Relaxed structures from a DFT study of interstitial F in ZrO2 (P21/c)

They can include metastable forms and reference structures, such as a clean host or a free molecule. Learned potentials proposed many of the starting structures, and made any amorphous part.

A periodic cell (FO48Zr24, charge -1), relaxed in r2SCAN:
73
Lattice="6.0144 -5.2253 -5.2696 6.0144 5.2253 -5.2696 3.4302 0 10.5104" pbc="T T T"
O 8.48 0.772 -7.104
Zr 10.255 -0.216 -6.802
Zr 7.326 -2.817 -6.373
Zr 7.362 2.36 -6.42
O 9.087 -1.764 -6.108
O 10.943 1.272 -5.414
O 6.235 -1.253 -5.174
O 6.295 3.948 -5.155
O 11.392 -1.24 -5.15
O 8.112 1.703 -4.537
O 8.001 -3.348 -4.41
Zr 9.824 -2.38 -4.181
Zr 9.757 2.917 -4.231
Zr 6.903 0.229 -3.763
Zr 12.056 0.247 -3.762
O 8.664 -0.834 -3.478
O 8.362 3.937 -3.079
O 5.382 -3.911 -2.777
O 5.347 1.34 -2.777
O 10.503 1.4 -2.802
O 5.832 -1.34 -2.541
O 10.97 -1.324 -2.53
O 5.763 3.888 -2.512
O 7.74 -4.307 -1.876
O 7.705 0.935 -1.87
O 2.504 0.894 -1.832
O 12.818 0.902 -1.833
Zr 9.403 -0.198 -1.56
Zr 4.224 -0.204 -1.498
Zr 14.557 -0.21 -1.537
Zr 6.477 -2.825 -1.139
Zr 6.537 2.438 -1.138
O 3.181 -1.985 -1.046
O 8.221 -1.712 -0.846
O 8.147 3.622 -0.615
O 10.069 1.286 -0.158
O 5.026 1.355 -0.178
O 5.48 -1.293 0.077
O 10.544 -1.266 0.087
F 3.293 -0.172 0.454
O 7.276 -3.523 0.761
O 7.297 1.701 0.797
O 12.385 1.758 0.803
Zr 8.966 -2.388 1.072
Zr 8.965 2.858 1.136
Zr 0.994 0.19 1.541
Zr 6.042 0.235 1.474
Zr 11.214 0.209 1.481
O 7.761 -0.898 1.805
O 12.934 -0.872 1.759
O 7.751 4.336 1.879
O 9.623 -3.882 2.484
O 9.635 1.334 2.49
O 4.477 1.365 2.481
O 4.921 -1.291 2.711
O 10.096 -1.349 2.712
O 10.121 3.893 2.731
O 6.806 0.892 3.411
Zr 8.526 -0.218 3.705
Zr 3.379 -0.26 3.761
Zr 5.616 -2.815 4.128
Zr 5.622 2.399 4.131
O 7.342 -1.727 4.435
O 7.359 3.499 4.441
O 9.19 -3.953 5.114
O 4.064 1.275 5.131
O 9.185 1.268 5.112
O 4.541 -1.271 5.369
O 6.382 1.753 6.05
Zr 8.123 2.838 6.344
Zr 8.114 -2.39 6.358
Zr 5.207 0.237 6.768
O 6.941 -0.836 7.041

A periodic cell (FO48Zr24, charge +1), relaxed in r2SCAN:
73
Lattice="6.0144 -5.2253 -5.2696 6.0144 5.2253 -5.2696 3.4302 0 10.5104" pbc="T T T"
O 8.536 0.876 -7.101
Zr 10.259 -0.218 -6.845
Zr 7.35 -2.807 -6.437
Zr 7.375 2.416 -6.398
O 9.085 -1.744 -6.159
O 10.943 1.294 -5.436
O 11.369 -1.258 -5.201
O 6.245 -1.241 -5.215
O 6.282 4.004 -5.198
O 8.065 -3.436 -4.518
O 8.109 1.836 -4.432
Zr 9.932 2.764 -4.281
Zr 9.82 -2.37 -4.223
Zr 6.82 -4.917 -3.837
Zr 6.924 0.231 -3.785
Zr 12.095 0.205 -3.782
O 8.673 -0.824 -3.538
O 5.335 -3.854 -2.804
O 10.515 1.343 -2.816
O 5.342 1.377 -2.789
O 5.83 -1.335 -2.596
O 10.977 -1.332 -2.57
O 5.853 3.922 -2.573
O 7.725 -4.335 -1.995
O 2.517 0.875 -1.853
O 12.833 0.912 -1.883
O 7.594 0.765 -1.831
O 8.495 3.206 -1.675
Zr 4.272 -0.203 -1.583
Zr 9.396 -0.198 -1.583
Zr 14.559 -0.194 -1.59
Zr 6.532 -2.818 -1.19
Zr 6.492 2.407 -1.171
O 3.121 -1.763 -0.886
O 8.267 -1.779 -0.906
O 7.979 3.944 -0.493
O 4.933 1.279 -0.169
O 10.062 1.283 -0.168
O 5.45 -1.265 0.023
O 10.556 -1.25 0.058
O 7.268 -3.516 0.718
O 7.306 1.757 0.7
O 12.375 1.775 0.75
Zr 8.982 -2.383 1.041
Zr 9.035 2.839 1.114
Zr 6.099 0.247 1.435
F 2.767 -0.645 1.477
Zr 11.222 0.23 1.464
O 7.802 -0.864 1.738
O 12.96 -0.846 1.75
O 7.769 4.307 1.841
O 9.637 -3.871 2.444
O 4.492 1.361 2.453
O 9.654 1.355 2.479
O 4.947 -1.31 2.617
O 10.118 -1.326 2.678
O 10.138 3.892 2.692
O 6.829 0.919 3.354
Zr 3.474 -0.095 3.647
Zr 8.55 -0.195 3.673
Zr 5.601 -2.803 4.092
Zr 5.66 2.439 4.104
O 7.325 -1.692 4.378
O 7.374 3.517 4.415
O 9.171 -3.914 5.083
O 4.089 1.286 5.089
O 9.226 1.299 5.097
O 4.503 -1.257 5.301
O 6.395 1.767 6.027
Zr 8.088 -2.348 6.284
Zr 8.131 2.852 6.31
Zr 5.214 0.246 6.735
O 6.932 -0.836 7.012

A periodic cell (FO48Zr24, charge +3), relaxed in r2SCAN:
73
Lattice="6.0144 -5.2253 -5.2696 6.0144 5.2253 -5.2696 3.4302 0 10.5104" pbc="T T T"
O 8.59 0.844 -7.073
Zr 10.314 -0.264 -6.763
Zr 7.515 -2.942 -6.434
Zr 7.458 2.421 -6.382
O 9.127 -1.777 -6.068
O 10.995 1.25 -5.382
O 6.315 3.957 -5.17
F 6.311 -1.309 -5.142
O 11.445 -1.298 -5.132
O 8.156 -3.539 -4.502
O 8.204 1.758 -4.464
Zr 4.797 -2.7 -4.072
Zr 9.878 -2.419 -4.139
Zr 12.115 0.207 -3.74
Zr 7.04 0.286 -3.688
O 8.652 -0.934 -3.427
O 10.522 1.314 -2.755
O 5.421 -3.999 -2.711
O 5.391 1.307 -2.746
O 5.814 -1.417 -2.564
O 11.01 -1.344 -2.501
O 5.883 3.844 -2.518
O 7.762 -4.351 -1.857
O 2.613 0.779 -1.895
O 7.734 0.894 -1.845
O 12.908 0.972 -1.828
Zr 9.437 -0.264 -1.515
Zr 4.405 -0.188 -1.486
Zr 14.586 -0.246 -1.55
Zr 6.568 -2.87 -1.094
Zr 11.55 2.318 -1.133
Zr 6.537 2.407 -1.093
O 3.193 -1.753 -0.934
O 8.239 -1.725 -0.78
O 8.249 3.498 -0.813
O 10.106 1.226 -0.115
O 4.96 1.252 -0.104
O 5.482 -1.268 0.104
O 10.582 -1.3 0.13
O 7.302 -3.524 0.799
O 7.307 1.692 0.786
O 12.457 1.718 0.811
Zr 3.931 -2.419 1.077
Zr 8.996 -2.392 1.118
Zr 8.987 2.832 1.087
Zr 1.024 0.131 1.532
Zr 6.104 0.212 1.528
Zr 11.285 0.155 1.533
O 2.73 -0.906 1.788
O 13.006 -0.896 1.821
O 7.809 4.324 1.847
O 7.819 -0.91 1.877
O 9.683 -3.896 2.498
O 4.55 1.325 2.521
O 9.708 1.348 2.494
O 5.033 -1.381 2.746
O 10.169 3.887 2.71
O 10.171 -1.353 2.79
O 6.92 0.95 3.393
Zr 8.664 -0.047 3.623
Zr 3.448 -0.235 3.719
Zr 5.662 2.409 4.171
O 7.331 -1.623 4.545
O 7.39 3.505 4.466
O 9.253 -3.916 5.125
O 4.08 1.25 5.136
O 9.34 1.252 5.144
O 4.552 -1.313 5.358
O 7.067 -0.441 5.393
O 6.391 1.767 6.108
Zr 8.161 2.817 6.355
Zr 5.115 0.233 6.725
O 6.999 -0.905 6.798

A periodic cell (FO48Zr24, atomic moments summing to 0.9 μB), relaxed in r2SCAN:
73
Lattice="6.0144 -5.2253 -5.2696 6.0144 5.2253 -5.2696 3.4302 0 10.5104" pbc="T T T"
O 8.474 0.773 -7.098
Zr 10.246 -0.221 -6.811
Zr 7.323 -2.809 -6.372
Zr 7.36 2.369 -6.421
O 9.093 -1.777 -6.119
O 10.943 1.267 -5.407
O 11.39 -1.254 -5.162
O 6.235 -1.249 -5.173
O 6.317 3.959 -5.157
O 8.12 1.712 -4.529
O 7.994 -3.342 -4.405
Zr 9.831 2.815 -4.253
Zr 9.813 -2.377 -4.177
Zr 6.901 0.23 -3.756
Zr 12.083 0.223 -3.772
O 8.667 -0.823 -3.486
O 8.357 3.887 -2.983
O 5.374 -3.899 -2.773
O 5.336 1.349 -2.76
O 10.517 1.382 -2.803
O 5.828 -1.334 -2.538
O 10.978 -1.325 -2.54
O 5.777 3.893 -2.523
O 7.748 -4.311 -1.891
O 7.688 0.923 -1.862
O 2.484 0.855 -1.788
O 12.827 0.888 -1.843
Zr 9.4 -0.192 -1.566
Zr 14.574 -0.206 -1.559
Zr 4.208 -0.232 -1.484
Zr 6.502 -2.819 -1.144
Zr 6.47 2.403 -1.134
O 3.192 -1.988 -1.041
O 8.231 -1.716 -0.852
O 8.151 3.596 -0.771
O 10.062 1.302 -0.167
O 4.964 1.307 -0.146
O 5.465 -1.296 0.077
O 10.547 -1.249 0.082
F 3.188 -0.281 0.624
O 7.272 -3.508 0.76
O 7.27 1.735 0.784
O 12.374 1.775 0.798
Zr 8.967 -2.376 1.076
Zr 8.98 2.832 1.099
Zr 0.937 0.236 1.533
Zr 6.045 0.231 1.486
Zr 11.217 0.215 1.481
O 12.948 -0.851 1.749
O 7.765 -0.876 1.796
O 7.791 4.346 1.802
O 9.627 -3.87 2.491
O 9.624 1.35 2.476
O 4.465 1.36 2.505
O 4.92 -1.294 2.702
O 10.098 -1.339 2.711
O 10.128 3.884 2.715
O 6.797 0.89 3.419
Zr 8.527 -0.209 3.704
Zr 3.45 -0.177 3.785
Zr 5.63 -2.816 4.119
Zr 5.645 2.427 4.138
O 7.346 -1.725 4.425
O 7.384 3.497 4.42
O 9.184 -3.959 5.122
O 9.191 1.276 5.115
O 4.077 1.304 5.151
O 4.532 -1.247 5.359
O 6.383 1.775 6.068
Zr 8.13 2.844 6.34
Zr 8.106 -2.377 6.354
Zr 5.214 0.245 6.784
O 6.947 -0.82 7.039

A periodic cell (FO48Zr24, charge +2, atomic moments summing to 0.9 μB), relaxed in r2SCAN:
73
Lattice="6.0144 -5.2253 -5.2696 6.0144 5.2253 -5.2696 3.4302 0 10.5104" pbc="T T T"
O 8.537 0.878 -7.099
Zr 10.257 -0.213 -6.843
Zr 7.352 -2.804 -6.431
Zr 7.377 2.416 -6.382
O 9.085 -1.743 -6.148
O 10.947 1.289 -5.428
O 11.374 -1.262 -5.206
O 6.246 -1.246 -5.208
O 6.285 4.005 -5.199
O 8.074 -3.456 -4.497
O 8.113 1.827 -4.42
Zr 9.941 2.756 -4.276
Zr 9.813 -2.354 -4.216
Zr 6.815 -4.929 -3.836
Zr 6.919 0.227 -3.783
Zr 12.098 0.209 -3.782
O 8.665 -0.824 -3.524
O 5.349 -3.86 -2.794
O 5.318 1.359 -2.791
O 10.517 1.35 -2.803
O 5.825 -1.338 -2.593
O 10.98 -1.322 -2.574
O 5.852 3.901 -2.578
O 7.737 -4.367 -1.958
O 2.515 0.877 -1.853
O 12.843 0.907 -1.891
O 7.586 0.775 -1.818
O 8.446 3.178 -1.702
Zr 4.253 -0.224 -1.585
Zr 9.398 -0.196 -1.578
Zr 14.577 -0.184 -1.604
Zr 6.529 -2.808 -1.175
Zr 6.388 2.36 -1.184
O 3.113 -1.759 -0.86
O 8.271 -1.78 -0.907
O 7.925 3.951 -0.678
O 4.91 1.265 -0.162
O 10.04 1.31 -0.173
O 5.456 -1.268 0.028
O 10.56 -1.232 0.055
O 7.272 -3.506 0.724
O 7.3 1.8 0.679
O 12.372 1.772 0.74
Zr 8.986 -2.375 1.041
Zr 9.051 2.805 1.149
Zr 6.12 0.248 1.432
F 2.729 -0.701 1.545
Zr 11.235 0.223 1.468
O 7.814 -0.848 1.735
O 12.966 -0.842 1.749
O 7.796 4.319 1.784
O 9.645 -3.867 2.44
O 4.506 1.371 2.451
O 9.658 1.362 2.483
O 4.957 -1.298 2.623
O 10.12 -1.322 2.684
O 10.148 3.89 2.699
O 6.836 0.928 3.344
Zr 3.552 -0.043 3.65
Zr 8.552 -0.199 3.683
Zr 5.621 -2.811 4.093
Zr 5.685 2.464 4.101
O 7.321 -1.682 4.387
O 7.393 3.524 4.4
O 9.174 -3.916 5.083
O 4.11 1.308 5.085
O 9.23 1.296 5.1
O 4.448 -1.248 5.289
O 6.403 1.768 6.021
Zr 8.094 -2.352 6.29
Zr 8.131 2.85 6.302
Zr 5.218 0.249 6.738
O 6.915 -0.858 7.022

A periodic cell (FO48Zr24, charge +3), relaxed in r2SCAN:
73
Lattice="6.0144 -5.2253 -5.2696 6.0144 5.2253 -5.2696 3.4302 0 10.5104" pbc="T T T"
O 8.475 0.868 -7.016
Zr 10.205 -0.203 -6.755
Zr 7.36 -2.836 -6.32
Zr 7.344 2.425 -6.296
O 9.069 -1.73 -6.02
O 10.9 1.268 -5.321
O 6.286 -1.246 -5.109
O 11.405 -1.246 -5.121
O 6.257 3.966 -5.079
O 8.076 -3.438 -4.388
O 8.069 1.756 -4.283
Zr 9.801 -2.367 -4.111
Zr 4.695 2.841 -4.082
Zr 9.798 2.862 -4.096
Zr 6.907 0.162 -3.718
Zr 12.16 0.253 -3.726
O 8.708 -0.812 -3.35
O 5.293 -3.879 -2.693
O 5.454 1.364 -2.658
O 10.547 1.373 -2.71
O 5.836 -1.346 -2.475
O 11.091 -1.347 -2.505
O 5.799 3.933 -2.459
O 7.674 -4.254 -1.759
O 2.532 0.876 -1.757
O 12.835 0.881 -1.792
Zr 9.714 -0.149 -1.558
O 7.675 0.709 -1.571
Zr 4.243 -0.207 -1.475
Zr 14.567 -0.223 -1.488
Zr 6.328 -2.873 -1.083
Zr 6.406 2.532 -0.999
O 3.068 -1.754 -0.755
O 8.076 -1.54 -0.839
O 8.224 3.435 -0.833
O 7.743 -0.187 -0.4
O 4.878 1.292 -0.054
O 10.128 1.306 -0.094
O 10.51 -1.275 0.113
O 5.365 -1.26 0.167
O 7.281 -3.413 0.808
O 7.191 1.806 0.899
O 12.401 1.771 0.856
Zr 8.982 2.826 1.136
Zr 9.089 -2.531 1.158
Zr 5.946 0.283 1.547
Zr 0.892 0.244 1.581
Zr 11.211 0.239 1.558
O 12.902 -0.888 1.848
O 7.852 4.408 1.806
F 7.717 -0.97 1.867
O 2.63 -0.816 1.867
O 9.666 -3.903 2.55
O 9.592 1.322 2.534
O 4.468 1.367 2.567
O 10.04 -1.352 2.747
O 4.958 -1.303 2.782
O 10.133 3.861 2.786
O 6.825 0.833 3.436
Zr 3.362 -0.207 3.778
Zr 8.59 -0.164 3.822
Zr 5.677 -2.759 4.2
Zr 5.705 2.363 4.191
O 7.403 -1.716 4.463
O 7.391 3.47 4.48
O 9.209 -3.946 5.175
O 4.04 1.308 5.189
O 9.205 1.266 5.202
O 4.527 -1.239 5.405
O 6.397 1.723 6.104
Zr 8.113 -2.4 6.388
Zr 5.237 0.18 6.833
O 6.962 -0.856 7.114

A periodic cell (FO48Zr24, charge +1), relaxed in r2SCAN:
73
Lattice="6.0144 -5.2253 -5.2696 6.0144 5.2253 -5.2696 3.4302 0 10.5104" pbc="T T T"
O 8.565 0.897 -7.077
Zr 10.254 -0.257 -6.747
Zr 7.345 -2.865 -6.352
Zr 7.337 2.37 -6.351
O 9.043 -1.752 -6.045
O 10.952 1.225 -5.359
O 11.354 -1.358 -5.108
O 6.237 -1.305 -5.125
O 6.262 3.925 -5.112
O 8.103 -3.567 -4.49
O 8.111 1.687 -4.463
Zr 9.787 -2.461 -4.131
Zr 9.806 2.826 -4.128
Zr 11.923 0.111 -3.685
Zr 6.91 0.202 -3.731
O 8.611 -0.936 -3.411
O 5.326 -3.902 -2.73
O 5.332 1.307 -2.722
O 10.463 1.332 -2.731
O 5.802 -1.359 -2.494
O 10.925 -1.367 -2.479
O 5.824 3.864 -2.464
O 7.72 -4.236 -1.905
O 12.831 0.803 -1.873
O 2.509 0.855 -1.819
O 7.676 0.885 -1.847
Zr 9.347 -0.256 -1.502
Zr 4.223 -0.243 -1.501
Zr 14.564 -0.23 -1.444
Zr 6.441 -2.824 -1.141
Zr 6.462 2.347 -1.076
O 3.023 -1.726 -0.761
O 8.194 -1.748 -0.757
O 8.165 3.496 -0.722
O 4.9 1.221 -0.09
O 10.063 1.257 -0.114
O 5.382 -1.32 0.143
O 10.564 -1.266 0.132
O 7.678 -4.72 0.63
O 7.292 1.594 0.761
O 12.412 1.683 0.764
O 7.176 -3.356 0.925
Zr 9.077 -2.363 1.143
Zr 9.016 2.691 1.061
Zr 11.258 0.197 1.54
Zr 0.891 0.195 1.568
Zr 6.048 0.171 1.551
O 7.784 -0.952 1.858
O 2.592 -0.933 1.905
O 12.935 -0.927 1.871
F 7.501 3.831 2.079
O 9.618 -3.898 2.527
O 4.501 1.313 2.533
O 9.663 1.292 2.514
O 9.976 3.863 2.723
O 4.936 -1.353 2.79
O 10.141 -1.359 2.756
O 6.853 0.884 3.43
Zr 8.545 -0.252 3.745
Zr 3.331 -0.211 3.803
Zr 5.636 -2.86 4.137
Zr 5.66 2.364 4.172
O 7.343 -1.758 4.456
O 7.329 3.535 4.562
O 9.203 1.25 5.144
O 9.185 -3.992 5.16
O 4.111 1.286 5.153
O 4.513 -1.303 5.402
O 6.406 1.684 6.085
Zr 8.091 -2.411 6.371
Zr 8.114 2.805 6.403
Zr 5.185 0.195 6.79
O 6.877 -0.944 7.109

A periodic cell (FO48Zr24, charge -1), relaxed in r2SCAN:
73
Lattice="6.0144 -5.2253 -5.2696 6.0144 5.2253 -5.2696 3.4302 0 10.5104" pbc="T T T"
O 8.497 0.805 -7.102
Zr 10.255 -0.209 -6.784
Zr 7.33 -2.819 -6.358
Zr 7.359 2.366 -6.402
O 9.08 -1.748 -6.087
O 10.946 1.282 -5.402
O 6.241 -1.253 -5.159
O 11.395 -1.23 -5.136
O 6.29 3.951 -5.139
O 8.124 1.691 -4.527
O 8.017 -3.372 -4.404
Zr 9.831 -2.371 -4.17
Zr 9.766 2.918 -4.211
Zr 6.91 0.232 -3.754
Zr 12.063 0.253 -3.75
O 8.665 -0.844 -3.458
O 8.346 3.931 -3.079
O 5.381 -3.903 -2.762
O 5.36 1.347 -2.774
O 10.511 1.401 -2.786
O 5.837 -1.335 -2.528
O 10.979 -1.316 -2.517
O 5.757 3.898 -2.497
O 7.744 -4.306 -1.869
O 7.715 0.937 -1.862
O 2.515 0.888 -1.802
O 12.831 0.915 -1.826
Zr 4.245 -0.199 -1.474
Zr 9.411 -0.198 -1.546
Zr 14.558 -0.209 -1.523
Zr 6.486 -2.821 -1.126
Zr 6.558 2.45 -1.138
O 3.16 -1.938 -0.991
O 8.234 -1.713 -0.832
O 8.156 3.635 -0.605
O 5.045 1.376 -0.187
O 10.075 1.289 -0.145
O 5.518 -1.301 0.083
O 10.551 -1.263 0.102
F 3.436 -0.162 0.544
O 7.29 -3.529 0.769
O 7.307 1.701 0.8
O 12.395 1.754 0.805
Zr 8.972 -2.383 1.085
Zr 8.968 2.861 1.147
Zr 6.037 0.24 1.476
Zr 11.217 0.217 1.494
Zr 0.975 0.197 1.561
O 7.759 -0.898 1.818
O 12.928 -0.877 1.782
O 7.752 4.333 1.896
O 9.636 -3.878 2.498
O 9.639 1.337 2.5
O 4.487 1.378 2.495
O 4.921 -1.288 2.726
O 10.1 -1.344 2.727
O 10.122 3.895 2.746
O 6.813 0.902 3.414
Zr 8.527 -0.214 3.714
Zr 3.384 -0.25 3.768
Zr 5.62 -2.811 4.142
Zr 5.626 2.401 4.142
O 7.341 -1.712 4.454
O 7.356 3.507 4.459
O 9.194 -3.95 5.128
O 4.07 1.274 5.141
O 9.19 1.273 5.118
O 4.548 -1.267 5.384
O 6.388 1.746 6.063
Zr 8.117 -2.382 6.369
Zr 8.122 2.842 6.359
Zr 5.212 0.234 6.786
O 6.943 -0.842 7.069

A periodic cell (FO48Zr24, charge -1), relaxed in r2SCAN:
73
Lattice="6.0144 -5.2253 -5.2696 6.0144 5.2253 -5.2696 3.4302 0 10.5104" pbc="T T T"
O 8.512 0.872 -7.095
Zr 10.242 -0.222 -6.811
Zr 7.339 -2.824 -6.389
Zr 7.34 2.394 -6.388
O 9.071 -1.75 -6.092
O 10.9 1.262 -5.407
O 6.259 -1.276 -5.15
O 11.381 -1.253 -5.181
O 6.241 3.953 -5.166
O 8.094 1.758 -4.474
O 8.081 -3.466 -4.437
Zr 9.833 -2.4 -4.154
Zr 9.846 2.833 -4.177
Zr 6.92 0.241 -3.759
Zr 12.047 0.225 -3.768
O 8.663 -0.829 -3.497
O 5.334 -3.9 -2.759
O 5.313 1.339 -2.77
O 10.492 1.339 -2.781
O 5.833 -1.34 -2.521
O 10.982 -1.339 -2.546
O 5.798 3.866 -2.538
O 7.648 0.907 -1.869
O 12.844 0.925 -1.867
O 7.6 -4.485 -1.834
O 2.499 0.879 -1.804
Zr 14.543 -0.202 -1.572
Zr 4.249 -0.219 -1.517
Zr 9.348 -0.217 -1.517
Zr 6.504 -2.875 -1.166
O 8.366 -2.034 -1.088
Zr 6.458 2.411 -1.113
O 8.231 3.443 -0.855
O 3.066 -1.742 -0.821
O 10.15 1.322 -0.174
O 4.907 1.258 -0.138
O 5.432 -1.289 0.102
O 10.579 -1.285 0.083
F 8.255 -0.179 0.354
O 7.237 -3.515 0.724
O 12.425 1.708 0.805
O 7.111 1.917 0.882
Zr 8.899 -2.339 1.04
Zr 8.948 2.838 1.08
Zr 0.902 0.199 1.502
Zr 6.175 0.178 1.517
Zr 11.191 0.225 1.475
O 2.63 -0.87 1.767
O 12.915 -0.893 1.789
O 7.808 4.41 1.772
O 7.528 -1.294 2.194
O 9.633 -3.836 2.458
O 4.513 1.311 2.481
O 9.606 1.342 2.469
O 4.909 -1.342 2.744
O 10.08 -1.305 2.709
O 10.102 3.888 2.727
O 6.856 0.894 3.399
Zr 3.38 -0.223 3.719
Zr 8.526 -0.274 3.761
Zr 5.651 -2.798 4.136
Zr 5.602 2.39 4.118
O 7.347 3.5 4.406
O 7.282 -1.632 4.643
O 9.198 -3.948 5.104
O 4.064 1.248 5.12
O 9.207 1.271 5.123
O 4.515 -1.257 5.379
O 6.391 1.712 6.031
Zr 8.092 2.828 6.332
Zr 8.098 -2.378 6.394
Zr 5.176 0.233 6.768
O 6.896 -0.886 7.13

A periodic cell (FO48Zr24, charge +1), relaxed in r2SCAN:
73
Lattice="6.0144 -5.2253 -5.2696 6.0144 5.2253 -5.2696 3.4302 0 10.5104" pbc="T T T"
O 8.511 0.89 -7.029
Zr 10.26 -0.185 -6.744
Zr 7.339 -2.796 -6.314
Zr 7.353 2.433 -6.321
O 9.067 -1.709 -6.041
O 10.945 1.313 -5.334
O 6.267 -1.219 -5.091
O 11.403 -1.229 -5.114
O 6.249 3.992 -5.093
O 8.072 -3.419 -4.37
O 8.091 1.793 -4.424
Zr 4.696 -2.364 -4.096
Zr 9.806 -2.321 -4.116
Zr 4.672 2.872 -4.09
Zr 9.813 2.865 -4.113
Zr 6.915 0.284 -3.676
Zr 12.095 0.252 -3.709
O 8.675 -0.762 -3.44
O 5.328 -3.837 -2.68
O 5.329 1.373 -2.673
O 10.517 1.386 -2.704
O 11.022 -1.289 -2.503
O 5.806 3.905 -2.468
O 5.861 -1.305 -2.443
O 12.844 0.925 -1.795
O 7.721 1.007 -1.842
O 7.588 -4.425 -1.731
O 2.504 0.893 -1.736
Zr 4.242 -0.183 -1.461
Zr 14.559 -0.186 -1.491
Zr 9.464 -0.112 -1.547
O 8.568 -2.19 -1.163
Zr 6.46 -2.803 -1.065
Zr 6.474 2.419 -1.056
O 3.065 -1.721 -0.779
O 8.211 3.492 -0.749
O 7.952 -1.128 -0.355
O 10.091 1.299 -0.075
O 4.878 1.32 -0.043
O 10.56 -1.248 0.135
O 5.337 -1.216 0.191
O 7.273 -3.408 0.834
O 7.246 1.68 0.851
O 12.404 1.774 0.862
Zr 9.067 -2.479 1.075
Zr 8.964 2.84 1.153
Zr 0.896 0.246 1.59
Zr 11.207 0.25 1.562
Zr 5.922 0.302 1.588
O 7.795 4.381 1.845
O 2.638 -0.828 1.867
O 12.923 -0.845 1.853
F 7.646 -0.958 2.007
O 9.647 -3.859 2.549
O 9.602 1.346 2.559
O 4.446 1.4 2.58
O 4.948 -1.297 2.813
O 10.018 -1.315 2.752
O 10.111 3.9 2.784
O 6.812 0.904 3.465
Zr 3.348 -0.221 3.808
Zr 8.566 -0.149 3.857
Zr 5.649 -2.782 4.22
Zr 5.646 2.437 4.202
O 7.36 -1.675 4.516
O 7.36 3.519 4.486
O 9.196 -3.915 5.184
O 4.09 1.248 5.232
O 9.192 1.31 5.208
O 4.527 -1.265 5.44
O 6.381 1.768 6.124
Zr 5.221 0.212 6.847
O 6.953 -0.843 7.134

A periodic cell (FO48Zr24, charge +2, atomic moments summing to 0.9 μB), relaxed in r2SCAN:
73
Lattice="6.0144 -5.2253 -5.2696 6.0144 5.2253 -5.2696 3.4302 0 10.5104" pbc="T T T"
O 8.508 0.886 -7.052
Zr 10.22 -0.227 -6.75
Zr 7.354 -2.83 -6.304
Zr 7.357 2.416 -6.326
O 9.048 -1.708 -5.999
O 10.894 1.255 -5.327
O 11.402 -1.259 -5.109
O 6.278 -1.244 -5.088
O 6.25 3.966 -5.085
O 8.108 -3.484 -4.409
O 8.116 1.725 -4.423
Zr 4.694 -2.381 -4.108
Zr 9.817 -2.354 -4.106
Zr 4.679 2.849 -4.09
Zr 9.804 2.864 -4.101
Zr 6.919 0.239 -3.686
Zr 12.131 0.233 -3.713
O 8.645 -0.865 -3.341
O 5.299 -3.891 -2.701
O 5.368 1.349 -2.676
O 10.552 1.38 -2.719
O 11.029 -1.318 -2.487
O 5.801 3.907 -2.463
O 5.839 -1.34 -2.446
O 7.798 1.075 -1.889
O 7.674 -4.256 -1.784
O 2.537 0.9 -1.769
O 12.857 0.914 -1.797
Zr 9.559 -0.073 -1.561
Zr 4.248 -0.201 -1.467
Zr 14.561 -0.22 -1.481
Zr 6.324 -2.895 -1.087
Zr 6.467 2.456 -1.043
O 3.056 -1.721 -0.753
O 8.151 -1.721 -0.843
O 8.185 3.558 -0.74
O 7.873 -0.456 -0.303
O 4.906 1.289 -0.061
O 10.129 1.345 -0.086
O 10.5 -1.261 0.136
O 5.356 -1.276 0.179
O 7.277 -3.45 0.817
O 7.251 1.73 0.848
O 12.426 1.746 0.842
Zr 8.986 2.843 1.14
Zr 9.086 -2.525 1.165
Zr 11.207 0.244 1.541
Zr 5.977 0.272 1.537
Zr 0.896 0.239 1.579
O 2.604 -0.866 1.896
O 12.892 -0.906 1.864
O 7.808 4.362 1.867
F 7.661 -1.056 1.983
O 9.667 -3.903 2.548
O 9.602 1.321 2.536
O 4.487 1.368 2.548
O 4.951 -1.299 2.795
O 10.025 -1.349 2.765
O 10.125 3.876 2.783
O 6.839 0.876 3.425
Zr 3.368 -0.201 3.786
Zr 8.589 -0.157 3.849
Zr 5.679 -2.769 4.203
Zr 5.668 2.401 4.181
O 7.375 -1.672 4.516
O 7.357 3.506 4.5
O 9.211 -3.937 5.179
O 4.04 1.317 5.186
O 9.207 1.29 5.201
O 4.533 -1.228 5.416
O 6.393 1.721 6.085
Zr 5.242 0.195 6.832
O 6.942 -0.877 7.14
